Relaxed structures from a DFT study of N on C's site in C (Fd-3m)

They can include metastable forms and reference structures, such as a clean host or a free molecule. Learned potentials proposed many of the starting structures, and made any amorphous part.

A periodic cell (C127N, charge +1), relaxed in r2SCAN:
128
Lattice="7.1195 -7.1195 0 7.1195 0 7.1195 0 -7.1195 7.1195" pbc="T T T"
C 6.667 -5.778 1.341
C 4.896 -4.005 1.338
C 3.116 -2.225 1.338
C 1.342 -0.452 1.342
C 7.557 -8.453 2.223
C 5.784 -6.681 2.223
C 4.003 -4.895 2.224
C 2.224 -3.115 2.224
C 6.675 -7.564 3.118
C 4.895 -5.781 3.114
C 8.454 -5.785 3.117
C 3.116 -4.004 3.114
C 6.672 -4.005 3.114
C 1.339 -2.224 3.113
C 4.896 -2.225 3.115
C 3.115 -0.449 3.114
C 7.561 -10.233 4.003
C 5.782 -8.455 4.005
C 9.343 -8.454 4.005
C 4.003 -6.676 4.004
C 7.563 -6.674 4.006
C 2.224 -4.894 4.003
C 5.784 -4.895 4.004
C 4.003 -3.114 4.004
C 6.675 -9.344 4.894
C 4.896 -7.564 4.894
C 8.455 -7.564 4.895
C 3.116 -5.78 4.893
C 6.675 -5.784 4.895
C 10.234 -5.784 4.894
C 1.339 -4.004 4.893
C 4.895 -4.003 4.893
C 8.455 -4.005 4.894
C 3.116 -2.225 4.894
C 6.672 -2.224 4.894
C 4.896 -0.448 4.895
C 7.556 -12.014 5.784
C 5.782 -10.233 5.783
C 9.343 -10.233 5.784
C 4.004 -8.454 5.783
C 7.563 -8.453 5.784
C 11.123 -8.454 5.784
C 2.223 -6.68 5.785
C 5.783 -6.674 5.784
C 9.343 -6.673 5.784
C 4.005 -4.894 5.784
C 7.563 -4.894 5.784
C 5.784 -3.115 5.784
C 6.675 -11.121 6.673
C 4.895 -9.343 6.674
C 8.455 -9.343 6.673
C 3.118 -7.563 6.674
C 6.675 -7.564 6.674
C 10.234 -7.564 6.673
C 1.343 -5.775 6.664
C 4.896 -5.784 6.674
C 8.454 -5.784 6.674
C 12.011 -5.783 6.674
C 3.116 -4.004 6.67
C 6.675 -4.005 6.674
C 10.234 -4.004 6.674
C 4.896 -2.224 6.671
C 8.454 -2.227 6.674
C 6.667 -0.451 6.667
N 7.566 -13.794 7.564
C 5.785 -12.015 7.556
C 9.342 -12.015 7.57
C 4.004 -10.234 7.561
C 7.563 -10.232 7.563
C 11.123 -10.234 7.566
C 2.223 -8.453 7.557
C 5.784 -8.454 7.564
C 9.343 -8.454 7.563
C 12.904 -8.452 7.571
C 4.006 -6.674 7.564
C 7.563 -6.674 7.564
C 11.121 -6.674 7.564
C 5.784 -4.894 7.564
C 9.343 -4.895 7.564
C 7.563 -3.116 7.564
C 8.454 -11.121 8.452
C 6.675 -9.343 8.453
C 10.234 -9.344 8.453
C 4.896 -7.564 8.454
C 8.455 -7.564 8.453
C 12.011 -7.564 8.454
C 3.118 -5.785 8.454
C 6.675 -5.784 8.453
C 10.234 -5.784 8.454
C 4.895 -4.005 8.454
C 8.455 -4.005 8.454
C 6.675 -2.227 8.454
C 9.341 -13.788 9.342
C 7.57 -12.015 9.342
C 11.123 -12.013 9.344
C 5.784 -10.233 9.343
C 9.343 -10.233 9.344
C 12.901 -10.234 9.344
C 4.004 -8.454 9.343
C 7.563 -8.454 9.343
C 11.122 -8.456 9.345
C 5.784 -6.674 9.343
C 9.343 -6.675 9.343
C 7.563 -4.894 9.343
C 10.235 -11.123 10.233
C 8.454 -9.344 10.233
C 12.014 -9.344 10.234
C 6.675 -7.564 10.232
C 10.234 -7.564 10.233
C 4.895 -5.785 10.233
C 8.455 -5.784 10.232
C 6.675 -4.004 10.233
C 11.123 -13.792 11.123
C 9.344 -12.013 11.123
C 12.901 -12.012 11.122
C 7.565 -10.234 11.123
C 11.122 -10.234 11.123
C 5.784 -8.453 11.123
C 9.343 -8.455 11.123
C 7.563 -6.674 11.12
C 12.014 -11.123 12.013
C 10.235 -9.344 12.013
C 8.454 -7.563 12.01
C 6.675 -5.783 12.009
C 12.904 -13.786 12.904
C 11.122 -12.012 12.902
C 9.343 -10.234 12.902
C 7.57 -8.452 12.905

A periodic cell (C127N, charge -1), relaxed in r2SCAN:
128
Lattice="7.1195 -7.1195 0 7.1195 0 7.1195 0 -7.1195 7.1195" pbc="T T T"
C 4.875 -3.986 1.329
C 3.124 -2.233 1.327
C 1.357 -0.47 1.272
C 6.52 -5.617 1.499
C 7.56 -8.441 2.201
C 5.773 -6.635 2.238
C 3.996 -4.892 2.227
C 2.225 -3.115 2.22
C 6.675 -7.552 3.099
C 4.876 -5.79 3.132
C 8.444 -5.782 3.099
C 3.112 -4.005 3.115
C 6.681 -3.982 3.137
C 1.336 -2.219 3.103
C 4.896 -2.22 3.115
C 3.109 -0.445 3.103
C 7.564 -10.236 4.003
C 5.791 -8.451 3.995
C 9.343 -8.454 3.998
C 3.997 -6.674 4.01
C 7.564 -6.673 3.994
C 2.225 -4.898 4.004
C 5.781 -4.891 4.011
C 4.004 -3.115 4.004
C 6.676 -9.347 4.891
C 4.901 -7.566 4.889
C 8.455 -7.564 4.888
C 3.124 -5.791 4.887
C 6.677 -5.785 4.892
C 10.238 -5.785 4.892
C 1.336 -4.016 4.901
C 4.896 -4.005 4.899
C 8.457 -4.009 4.889
C 3.117 -2.227 4.893
C 6.683 -2.234 4.885
C 4.907 -0.446 4.9
C 7.559 -12.038 5.8
C 5.79 -10.243 5.787
C 9.343 -10.24 5.785
C 4.016 -8.462 5.776
C 7.567 -8.458 5.78
C 11.129 -8.455 5.784
C 2.251 -6.681 5.758
C 5.788 -6.677 5.78
C 9.347 -6.678 5.781
C 4.004 -4.899 5.783
C 7.566 -4.899 5.78
C 5.788 -3.115 5.783
C 6.74 -0.471 6.649
C 6.674 -11.139 6.687
C 4.9 -9.349 6.672
C 8.455 -9.35 6.675
C 3.133 -7.575 6.663
C 6.678 -7.568 6.67
C 10.241 -7.564 6.674
C 1.356 -5.845 6.651
C 4.899 -5.788 6.671
C 8.459 -5.788 6.67
C 12.032 -5.785 6.686
C 3.108 -4.016 6.674
C 6.679 -4.008 6.671
C 10.24 -4.009 6.673
C 4.906 -2.22 6.673
C 8.467 -2.243 6.662
N 0.629 -6.87 7.372
C 5.772 -12 7.603
C 9.326 -12.038 7.569
C 3.997 -10.228 7.565
C 7.563 -10.244 7.566
C 11.125 -10.237 7.564
C 2.252 -8.482 7.556
C 5.788 -8.458 7.562
C 9.347 -8.458 7.561
C 12.927 -8.441 7.566
C 4.01 -6.681 7.558
C 7.567 -6.678 7.561
C 11.134 -6.675 7.564
C 5.787 -4.898 7.561
C 9.348 -4.9 7.562
C 7.57 -3.122 7.557
C 3.114 -5.791 8.448
C 6.681 -2.226 8.447
C 8.445 -11.14 8.457
C 6.677 -9.346 8.454
C 10.238 -9.346 8.453
C 4.899 -7.568 8.45
C 8.459 -7.568 8.45
C 12.033 -7.553 8.453
C 6.678 -5.787 8.451
C 10.237 -5.785 8.453
C 4.898 -4.008 8.451
C 8.459 -4.008 8.45
C 9.327 -13.79 9.319
C 11.123 -12.018 9.34
C 5.781 -10.226 9.348
C 9.341 -10.242 9.338
C 12.907 -10.235 9.34
C 4.004 -8.455 9.34
C 7.566 -8.459 9.339
C 11.133 -8.452 9.336
C 5.787 -6.678 9.341
C 9.347 -6.677 9.339
C 7.567 -4.898 9.341
C 7.525 -11.999 9.358
C 10.235 -11.128 10.23
C 8.457 -9.349 10.229
C 12.02 -9.344 10.229
C 6.679 -7.567 10.231
C 10.241 -7.566 10.229
C 4.898 -5.788 10.231
C 8.459 -5.788 10.231
C 6.678 -4.008 10.231
C 11.125 -13.794 11.121
C 9.341 -12.02 11.116
C 12.907 -12.019 11.123
C 7.562 -10.225 11.132
C 11.129 -10.24 11.118
C 5.788 -8.455 11.124
C 9.352 -8.462 11.111
C 7.57 -6.682 11.117
C 12.02 -11.129 12.014
C 10.242 -9.352 12.006
C 8.467 -7.576 11.997
C 6.681 -5.791 12.014
C 12.927 -13.792 12.918
C 11.133 -12.021 12.906
C 9.351 -10.248 12.895
C 7.573 -8.482 12.876

A periodic cell (C127N, atomic moments summing to 0.7 μB), relaxed in r2SCAN:
128
Lattice="7.1195 -7.1195 0 7.1195 0 7.1195 0 -7.1195 7.1195" pbc="T T T"
C 4.878 -3.987 1.334
C 3.122 -2.231 1.329
C 1.355 -0.466 1.29
C 6.543 -5.648 1.47
C 7.561 -8.447 2.206
C 5.77 -6.653 2.239
C 3.997 -4.892 2.227
C 2.226 -3.116 2.22
C 6.677 -7.556 3.104
C 4.878 -5.785 3.132
C 8.447 -5.786 3.104
C 3.113 -4.004 3.115
C 6.675 -3.986 3.133
C 1.339 -2.222 3.106
C 4.895 -2.221 3.115
C 3.113 -0.448 3.106
C 7.564 -10.238 4.001
C 5.79 -8.456 3.996
C 9.344 -8.455 4
C 4.001 -6.676 4.007
C 7.565 -6.675 3.999
C 2.226 -4.899 4.003
C 5.781 -4.892 4.011
C 4.004 -3.114 4.004
C 6.679 -9.348 4.891
C 4.901 -7.568 4.888
C 8.457 -7.566 4.89
C 3.122 -5.79 4.889
C 6.677 -5.786 4.893
C 10.239 -5.788 4.891
C 1.339 -4.013 4.897
C 4.895 -4.004 4.898
C 8.459 -4.011 4.889
C 3.117 -2.226 4.893
C 6.681 -2.231 4.888
C 4.905 -0.448 4.897
C 7.561 -12.033 5.792
C 5.79 -10.242 5.783
C 9.344 -10.239 5.784
C 4.015 -8.463 5.776
C 7.567 -8.458 5.78
C 11.128 -8.455 5.784
C 2.245 -6.685 5.763
C 5.788 -6.678 5.78
C 9.347 -6.678 5.781
C 4.005 -4.899 5.783
C 7.567 -4.899 5.78
C 5.788 -3.116 5.783
C 6.677 -11.134 6.682
C 4.901 -9.35 6.671
C 8.457 -9.348 6.673
C 3.132 -7.575 6.664
C 6.679 -7.568 6.67
C 10.24 -7.566 6.672
C 1.355 -5.829 6.654
C 4.9 -5.788 6.671
C 8.459 -5.788 6.67
C 12.026 -5.787 6.683
C 3.113 -4.014 6.671
C 6.679 -4.009 6.671
C 10.241 -4.01 6.671
C 4.904 -2.222 6.671
C 8.466 -2.241 6.664
C 6.721 -0.467 6.653
N 7.688 -13.923 7.437
C 5.769 -11.999 7.585
C 9.335 -12.033 7.567
C 4.001 -10.231 7.563
C 7.565 -10.239 7.563
C 11.127 -10.238 7.563
C 2.246 -8.476 7.553
C 5.788 -8.458 7.561
C 9.347 -8.458 7.561
C 12.922 -8.447 7.566
C 4.01 -6.68 7.558
C 7.568 -6.678 7.56
C 11.129 -6.676 7.563
C 5.787 -4.899 7.561
C 9.347 -4.899 7.561
C 7.569 -3.121 7.559
C 3.118 -5.79 8.449
C 6.681 -2.228 8.448
C 8.447 -11.134 8.452
C 6.677 -9.346 8.453
C 10.239 -9.348 8.45
C 4.9 -7.568 8.45
C 8.459 -7.568 8.45
C 12.026 -7.556 8.451
C 6.679 -5.788 8.45
C 10.237 -5.786 8.453
C 4.9 -4.009 8.451
C 8.459 -4.009 8.45
C 9.335 -13.792 9.324
C 11.125 -12.018 9.34
C 5.781 -10.227 9.347
C 9.345 -10.242 9.338
C 12.907 -10.237 9.34
C 4.005 -8.456 9.339
C 7.567 -8.458 9.34
C 11.132 -8.456 9.337
C 5.787 -6.678 9.34
C 9.347 -6.678 9.34
C 7.567 -4.899 9.34
C 7.542 -11.998 9.36
C 10.237 -11.129 10.229
C 8.459 -9.35 10.228
C 12.02 -9.347 10.229
C 6.679 -7.568 10.23
C 10.241 -7.568 10.228
C 4.899 -5.788 10.23
C 8.459 -5.788 10.23
C 6.679 -4.009 10.23
C 11.127 -13.795 11.12
C 9.345 -12.02 11.116
C 12.907 -12.018 11.121
C 7.565 -10.23 11.128
C 11.129 -10.24 11.118
C 5.788 -8.456 11.122
C 9.352 -8.463 11.112
C 7.569 -6.68 11.117
C 12.02 -11.129 12.011
C 10.242 -9.351 12.007
C 8.466 -7.575 11.998
C 6.681 -5.79 12.011
C 12.923 -13.792 12.911
C 11.131 -12.021 12.902
C 9.352 -10.246 12.895
C 7.575 -8.476 12.882

A periodic cell (C279N, charge +1), relaxed in r2SCAN:
280
Lattice="0 -7.1195 10.6792 -7.1195 -10.6792 0 10.6792 0 -7.1195" pbc="T T T"
N 4.005 -10.234 -6.674
C 9.346 -1.334 -6.668
C 3.104 -9.335 -5.775
C 4.894 -7.562 -5.785
C 6.674 -5.784 -5.785
C 8.454 -4.004 -5.785
C 8.452 -0.445 -5.785
C 2.226 -10.241 -4.895
C 4.011 -8.456 -4.896
C 5.786 -6.674 -4.894
C 7.565 -4.895 -4.894
C 5.785 -3.115 -4.895
C 9.344 -3.116 -4.894
C 7.564 -1.336 -4.894
C 3.114 -11.124 -4.002
C 1.335 -9.341 -4.005
C 4.894 -9.345 -4.002
C 3.111 -7.566 -4.006
C 6.675 -7.564 -4.005
C 4.894 -5.784 -4.005
C 6.674 -4.004 -4.005
C 4.894 -2.225 -4.005
C 8.454 -2.225 -4.005
C 6.674 -0.445 -4.004
C 2.224 -12.015 -3.113
C 0.446 -10.235 -3.116
C 4.005 -10.234 -3.112
C 2.225 -8.454 -3.114
C 5.786 -8.454 -3.114
C 0.445 -6.674 -3.114
C 4.006 -6.675 -3.116
C 7.565 -6.675 -3.114
C 2.226 -4.895 -3.115
C 5.785 -4.895 -3.115
C 4.005 -3.115 -3.115
C 7.565 -3.115 -3.115
C 5.785 -1.336 -3.115
C 3.114 -12.905 -2.225
C -2.225 -11.124 -2.225
C 1.334 -11.124 -2.225
C 4.895 -11.125 -2.223
C -0.445 -9.344 -2.225
C 3.114 -9.344 -2.223
C 1.334 -7.564 -2.224
C 4.894 -7.564 -2.225
C -0.446 -5.784 -2.224
C 3.114 -5.785 -2.225
C 6.674 -5.784 -2.225
C 1.334 -4.004 -2.225
C 4.895 -4.005 -2.225
C 8.454 -4.005 -2.225
C 3.115 -2.225 -2.226
C 6.674 -2.225 -2.225
C 2.224 -13.794 -1.335
C 0.445 -12.015 -1.335
C 4.004 -12.015 -1.334
C -1.334 -10.235 -1.335
C 2.225 -10.235 -1.334
C 5.785 -10.234 -1.335
C -3.113 -8.454 -1.335
C 0.445 -8.455 -1.335
C 4.005 -8.454 -1.335
C 7.565 -8.454 -1.335
C -1.335 -6.675 -1.334
C 2.225 -6.675 -1.335
C 5.785 -6.674 -1.335
C 0.446 -4.895 -1.335
C 4.006 -4.895 -1.335
C 7.565 -4.895 -1.335
C 2.226 -3.116 -1.336
C 5.785 -3.115 -1.335
C 4.006 -1.336 -1.336
C 3.115 -14.684 -0.445
C 1.335 -12.904 -0.445
C 4.895 -12.904 -0.445
C -4.002 -11.124 -0.445
C -0.445 -11.124 -0.445
C 3.115 -11.124 -0.445
C -2.224 -9.344 -0.445
C 1.335 -9.344 -0.445
C 4.894 -9.344 -0.445
C -4.006 -7.565 -0.449
C -0.445 -7.564 -0.445
C 3.114 -7.564 -0.445
C 6.674 -7.565 -0.445
C -2.226 -5.785 -0.445
C 1.335 -5.785 -0.445
C 4.894 -5.785 -0.445
C 8.454 -5.785 -0.445
C -0.446 -4.006 -0.446
C 3.114 -4.005 -0.445
C 6.674 -4.005 -0.445
C 1.334 -2.227 -0.445
C 4.894 -2.225 -0.445
C 0.445 -13.794 0.445
C 4.004 -13.795 0.446
C -1.334 -12.015 0.445
C 2.225 -12.014 0.445
C 5.785 -12.014 0.445
C -3.112 -10.235 0.445
C 0.446 -10.234 0.445
C 4.005 -10.234 0.445
C -1.334 -8.454 0.446
C 2.225 -8.454 0.445
C 5.785 -8.454 0.445
C -3.115 -6.676 0.446
C 0.446 -6.675 0.445
C 4.005 -6.675 0.445
C 7.566 -6.674 0.446
C -1.335 -4.895 0.446
C 2.226 -4.895 0.445
C 5.785 -4.894 0.444
C 9.344 -4.894 0.444
C 0.445 -3.118 0.445
C 4.004 -3.114 0.444
C 2.224 -1.334 0.438
C -4.895 -8.456 0.451
C 1.335 -14.683 1.334
C -4.006 -12.904 1.339
C -0.445 -12.904 1.335
C 3.115 -12.904 1.334
C -5.775 -11.134 1.344
C -2.223 -11.124 1.335
C 1.335 -11.124 1.335
C 4.894 -11.124 1.335
C -4.002 -9.344 1.335
C -0.445 -9.344 1.335
C 3.114 -9.344 1.335
C 6.673 -9.345 1.334
C -2.225 -7.564 1.335
C 1.335 -7.564 1.335
C 4.894 -7.565 1.335
C 8.454 -7.568 1.336
C -0.445 -5.785 1.335
C 3.114 -5.785 1.335
C 6.674 -5.785 1.335
C 10.234 -5.785 1.332
C 1.335 -4.006 1.335
C 4.894 -4.005 1.335
C -0.445 -2.227 1.335
C 3.999 -15.574 2.225
C -1.334 -13.794 2.224
C 2.224 -13.793 2.223
C -6.681 -12.014 2.224
C -3.113 -12.014 2.225
C 0.446 -12.014 2.224
C 4.005 -12.014 2.224
C -4.895 -10.228 2.223
C -1.334 -10.234 2.225
C 2.225 -10.234 2.225
C 5.785 -10.234 2.225
C -3.113 -8.453 2.226
C 0.445 -8.454 2.225
C 4.005 -8.455 2.225
C 7.563 -8.455 2.225
C -1.334 -6.674 2.225
C 2.225 -6.675 2.225
C 5.784 -6.675 2.224
C 9.346 -6.668 2.226
C 0.445 -4.895 2.225
C 4.005 -4.895 2.225
C 7.564 -4.894 2.224
C 2.225 -3.116 2.225
C 1.332 -16.464 3.115
C -0.445 -14.684 3.115
C 3.115 -14.681 3.115
C -5.781 -12.904 3.114
C -2.224 -12.905 3.115
C 1.335 -12.904 3.115
C 4.895 -12.902 3.114
C -4.006 -11.128 3.114
C -0.445 -11.124 3.115
C 3.114 -11.124 3.115
C 6.674 -11.124 3.114
C -2.225 -9.344 3.115
C 1.335 -9.344 3.115
C 4.894 -9.344 3.115
C 8.454 -9.343 3.111
C -0.445 -7.564 3.115
C 3.114 -7.565 3.115
C 6.673 -7.565 3.115
C -2.225 -5.785 3.115
C 1.335 -5.785 3.115
C 4.894 -5.785 3.115
C -0.445 -4.005 3.115
C 3.115 -4.006 3.115
C -1.335 -15.574 4.004
C 2.226 -15.575 3.998
C -3.114 -13.795 4.005
C 0.447 -13.795 4.004
C 4.005 -13.792 4.005
C -4.894 -12.014 4.006
C -1.334 -12.014 4.004
C 2.225 -12.014 4.004
C 5.785 -12.014 4.006
C -3.115 -10.234 4.003
C 0.446 -10.234 4.005
C 4.005 -10.234 4.005
C 7.566 -10.234 4.005
C -1.334 -8.454 4.005
C 2.225 -8.455 4.005
C 5.785 -8.455 4.005
C 0.446 -6.675 4.005
C 4.005 -6.675 4.004
C 7.562 -6.675 4.005
C -1.335 -4.895 4.005
C 2.225 -4.895 4.005
C 0.445 -3.114 4.004
C -0.447 -16.463 4.895
C -2.225 -14.684 4.895
C 1.335 -14.685 4.898
C -4.004 -12.905 4.895
C -0.445 -12.904 4.895
C 3.114 -12.902 4.895
C -2.225 -11.125 4.895
C 1.335 -11.124 4.895
C 4.894 -11.124 4.895
C -4.005 -9.344 4.895
C -0.445 -9.344 4.894
C 3.115 -9.344 4.894
C 6.674 -9.344 4.894
C -2.225 -7.564 4.894
C 1.335 -7.564 4.894
C 4.894 -7.564 4.894
C -0.445 -5.785 4.894
C 3.115 -5.785 4.894
C 1.335 -4.005 4.894
C -3.115 -15.575 5.785
C 0.444 -15.574 5.785
C -4.895 -13.794 5.784
C -1.334 -13.794 5.784
C 2.225 -13.793 5.785
C -3.114 -12.014 5.784
C 0.446 -12.014 5.784
C 4.005 -12.014 5.785
C -1.334 -10.234 5.784
C 2.226 -10.234 5.784
C 0.446 -8.455 5.784
C 4.005 -8.455 5.784
C -1.335 -6.674 5.784
C 2.226 -6.675 5.784
C 5.784 -6.676 5.785
C 0.444 -4.895 5.784
C -2.226 -16.463 6.675
C -4.004 -14.683 6.674
C -0.446 -14.683 6.676
C -2.225 -12.904 6.674
C 1.334 -12.903 6.675
C -4.005 -11.124 6.674
C -0.446 -11.124 6.675
C 3.114 -11.124 6.674
C -2.226 -9.345 6.674
C 1.335 -9.344 6.675
C -0.446 -7.565 6.673
C 3.115 -7.564 6.674
C 1.335 -5.784 6.673
C -3.115 -17.355 7.566
C -4.894 -15.574 7.563
C -1.335 -15.575 7.565
C -3.114 -13.794 7.564
C -1.334 -12.014 7.565
C -3.115 -10.235 7.564
C 0.446 -10.233 7.565
C -1.335 -8.455 7.563
C 2.226 -8.455 7.563
C 0.445 -6.675 7.562
C -4.006 -16.46 8.455
C -5.781 -14.684 8.454
C -2.225 -14.683 8.454
C -4.005 -12.903 8.454
C -2.226 -11.125 8.454
C -0.449 -9.343 8.455
C 1.334 -7.564 8.452
C -4.895 -17.36 9.345
C -4.894 -13.793 9.344
C -3.115 -12.014 9.345
C -1.335 -10.235 9.344
C 0.452 -8.453 9.345
C -5.775 -16.454 10.224
C -0.455 -7.574 10.225

A periodic cell (C279N, charge -1), relaxed in r2SCAN:
280
Lattice="0 -7.1195 10.6792 -7.1195 -10.6792 0 10.6792 0 -7.1195" pbc="T T T"
C 9.368 -1.318 -6.67
C 4.877 -7.576 -5.779
C 6.67 -5.787 -5.782
C 8.457 -4.002 -5.785
C 8.469 -0.428 -5.78
C 2.95 -9.177 -5.619
C 2.209 -10.187 -4.878
C 3.958 -8.437 -4.877
C 5.776 -6.679 -4.895
C 7.565 -4.894 -4.896
C 5.789 -3.113 -4.896
C 9.347 -3.11 -4.897
C 7.572 -1.327 -4.897
C 3.11 -11.107 -4.017
C 1.308 -9.344 -3.976
C 4.877 -9.339 -4.016
C 6.668 -7.565 -4.005
C 3.115 -7.536 -3.976
C 4.892 -5.781 -4
C 6.677 -4.003 -4.005
C 4.898 -2.226 -4.007
C 8.457 -2.219 -4.007
C 6.676 -0.441 -4.003
C 2.227 -12.006 -3.12
C 0.427 -10.229 -3.095
C 4 -10.229 -3.121
C 5.776 -8.455 -3.119
C 2.216 -8.446 -3.102
C 0.441 -6.673 -3.112
C 4 -6.656 -3.095
C 7.563 -6.675 -3.116
C 2.223 -4.893 -3.113
C 5.787 -4.894 -3.115
C 4.009 -3.116 -3.118
C 7.569 -3.113 -3.116
C 5.789 -1.336 -3.118
C 3.114 -12.899 -2.228
C -2.219 -11.126 -2.229
C 1.332 -11.12 -2.222
C 4.889 -11.12 -2.228
C -0.455 -9.345 -2.214
C 3.111 -9.34 -2.221
C 1.331 -7.561 -2.217
C 4.892 -7.56 -2.221
C -0.448 -5.785 -2.224
C 3.118 -5.774 -2.214
C 6.676 -5.784 -2.224
C 1.337 -4.008 -2.228
C 4.898 -4.005 -2.225
C 8.457 -4.004 -2.225
C 3.121 -2.229 -2.23
C 6.678 -2.225 -2.226
C 2.227 -13.794 -1.335
C 0.448 -12.015 -1.334
C 4.003 -12.013 -1.335
C -1.338 -10.234 -1.33
C 2.224 -10.232 -1.333
C 5.78 -10.233 -1.337
C -3.117 -8.458 -1.336
C 0.44 -8.452 -1.329
C 4.003 -8.453 -1.333
C 7.563 -8.454 -1.336
C -1.339 -6.675 -1.333
C 2.223 -6.67 -1.329
C 5.788 -6.675 -1.332
C 0.444 -4.896 -1.336
C 4.008 -4.892 -1.328
C 7.569 -4.896 -1.334
C 2.232 -3.123 -1.34
C 5.791 -3.118 -1.335
C 4.015 -1.341 -1.341
C -3.988 -11.135 -0.457
C 1.347 -2.241 -0.456
C 3.116 -14.686 -0.443
C 1.337 -12.905 -0.443
C 4.892 -12.905 -0.443
C -0.444 -11.125 -0.443
C 3.114 -11.124 -0.444
C -2.227 -9.346 -0.443
C 1.333 -9.343 -0.443
C 4.894 -9.343 -0.443
C -4.017 -7.577 -0.443
C -0.448 -7.564 -0.442
C 3.114 -7.562 -0.443
C 6.678 -7.565 -0.441
C -2.231 -5.788 -0.444
C 1.334 -5.784 -0.442
C 4.899 -5.786 -0.441
C 8.459 -5.785 -0.442
C -0.444 -4.007 -0.446
C 3.121 -4.007 -0.444
C 6.68 -4.007 -0.443
C 4.903 -2.229 -0.447
N -6.479 -10.433 0.249
C 0.45 -13.796 0.448
C -1.331 -12.016 0.445
C 2.226 -12.016 0.447
C 5.782 -12.015 0.447
C -3.112 -10.239 0.442
C 0.445 -10.234 0.447
C 4.005 -10.234 0.446
C -1.338 -8.454 0.447
C 2.225 -8.454 0.447
C 5.787 -8.454 0.448
C -3.123 -6.681 0.447
C 0.443 -6.674 0.447
C 4.007 -6.675 0.448
C -1.337 -4.896 0.444
C 2.227 -4.896 0.446
C 5.791 -4.897 0.448
C 9.348 -4.897 0.45
C 0.45 -3.119 0.439
C 4.016 -3.123 0.446
C 2.258 -1.367 0.438
C 4.004 -13.8 0.451
C -4.914 -8.477 0.45
C 7.573 -6.675 0.452
C 1.338 -14.686 1.341
C -3.986 -12.921 1.331
C -0.442 -12.905 1.336
C 3.114 -12.908 1.34
C -5.761 -11.148 1.273
C -2.224 -11.125 1.333
C 1.335 -11.124 1.336
C 4.894 -11.125 1.337
C -4.011 -9.349 1.33
C -0.446 -9.344 1.335
C 3.115 -9.344 1.337
C 6.678 -9.342 1.338
C -2.23 -7.567 1.336
C 1.334 -7.564 1.335
C 4.898 -7.564 1.338
C 8.468 -7.564 1.345
C -0.447 -5.784 1.335
C 3.116 -5.786 1.336
C 6.681 -5.784 1.34
C 10.239 -5.79 1.34
C 1.336 -4.006 1.333
C 4.901 -4.009 1.336
C -0.44 -2.22 1.33
C 4 -15.597 2.242
C -1.333 -13.794 2.226
C 2.227 -13.799 2.233
C -6.68 -11.997 2.202
C -3.114 -12.016 2.221
C 0.446 -12.014 2.226
C 4.005 -12.016 2.228
C -4.913 -10.229 2.201
C -1.337 -10.234 2.225
C 2.226 -10.234 2.225
C 5.787 -10.234 2.226
C -3.122 -8.456 2.223
C 0.444 -8.454 2.225
C 4.007 -8.454 2.226
C 7.572 -8.451 2.229
C -1.338 -6.675 2.224
C 2.225 -6.675 2.226
C 5.789 -6.674 2.228
C 9.368 -6.67 2.242
C 0.445 -4.894 2.224
C 4.006 -4.896 2.225
C 7.571 -4.897 2.234
C 2.228 -3.116 2.221
C 1.348 -16.459 3.133
C -0.447 -14.68 3.119
C 3.11 -14.696 3.132
C -5.786 -12.893 3.102
C -2.228 -12.902 3.115
C 1.331 -12.902 3.119
C 4.891 -12.908 3.12
C -4.018 -11.122 3.102
C -0.447 -11.122 3.115
C 3.115 -11.125 3.116
C 6.676 -11.123 3.116
C -2.23 -9.343 3.112
C 1.335 -9.344 3.114
C 4.897 -9.344 3.116
C 8.468 -9.334 3.114
C -0.447 -7.564 3.113
C 3.116 -7.564 3.115
C 6.681 -7.561 3.119
C -2.226 -5.784 3.114
C 1.334 -5.784 3.114
C 4.896 -5.783 3.115
C -0.445 -4.001 3.112
C 3.114 -4.003 3.114
C -1.335 -15.573 4.007
C -3.117 -13.792 4.005
C 0.424 -13.774 4.01
C 3.999 -13.801 4.01
C -4.9 -12.009 3.998
C -1.344 -12.007 4.005
C 2.224 -12.014 4.006
C 5.784 -12.015 4.006
C -3.124 -10.231 3.998
C 0.444 -10.233 4.004
C 4.006 -10.235 4.005
C 7.572 -10.229 4.004
C -1.338 -8.454 4.003
C 2.226 -8.454 4.004
C 5.79 -8.452 4.005
C 0.445 -6.674 4.003
C 4.006 -6.674 4.004
C 7.572 -6.669 4.01
C -1.334 -4.893 4.003
C 2.225 -4.893 4.003
C 0.444 -3.108 3.998
C 2.209 -15.557 4.052
C -0.446 -16.46 4.898
C -2.228 -14.681 4.895
C 1.306 -14.655 4.895
C -4.01 -12.901 4.891
C -0.458 -12.893 4.892
C 3.111 -12.902 4.899
C -2.234 -11.12 4.891
C 1.333 -11.124 4.893
C 4.896 -11.124 4.896
C -4.011 -9.342 4.891
C -0.447 -9.344 4.891
C 3.116 -9.345 4.893
C 6.681 -9.34 4.894
C -2.226 -7.564 4.893
C 1.335 -7.565 4.892
C 4.898 -7.564 4.893
C -0.444 -5.784 4.893
C 3.115 -5.783 4.892
C 1.334 -4.001 4.891
C -3.116 -15.573 5.783
C 0.433 -15.565 5.794
C -4.897 -13.792 5.783
C -1.342 -13.789 5.786
C 2.216 -13.782 5.793
C -3.121 -12.011 5.783
C 0.438 -12.011 5.784
C 4.004 -12.014 5.785
C -1.339 -10.232 5.781
C 2.226 -10.236 5.781
C 0.446 -8.456 5.781
C 4.009 -8.455 5.78
C -1.334 -6.675 5.784
C 2.227 -6.675 5.781
C 5.787 -6.672 5.783
C 0.446 -4.893 5.782
C -2.222 -16.463 6.671
C -4.007 -14.683 6.674
C -0.454 -14.68 6.678
C -2.231 -12.901 6.674
C 1.33 -12.899 6.676
C -4.009 -11.123 6.674
C -0.449 -11.125 6.669
C 3.115 -11.125 6.674
C -2.227 -9.343 6.674
C 1.337 -9.349 6.667
C -0.443 -7.565 6.671
C 3.12 -7.567 6.667
C 1.336 -5.786 6.671
C -3.106 -17.355 7.554
C -4.893 -15.577 7.562
C -1.34 -15.572 7.569
C -3.119 -13.793 7.566
C -1.338 -12.014 7.564
C -3.117 -10.234 7.564
C 0.444 -10.243 7.554
C -1.331 -8.457 7.562
C 2.231 -8.46 7.553
C 0.45 -6.68 7.559
C -3.989 -16.468 8.437
C -0.44 -9.361 8.437
C 1.347 -7.576 8.436
C -5.786 -14.696 8.465
C -2.23 -14.683 8.457
C -4.01 -12.907 8.457
C -2.227 -11.124 8.454
C -4.863 -17.36 9.312
C -4.9 -13.801 9.349
C -3.117 -12.016 9.345
C -1.331 -10.237 9.341
C 0.452 -8.487 9.312
C -5.762 -16.525 10.211
C -0.383 -7.589 10.21
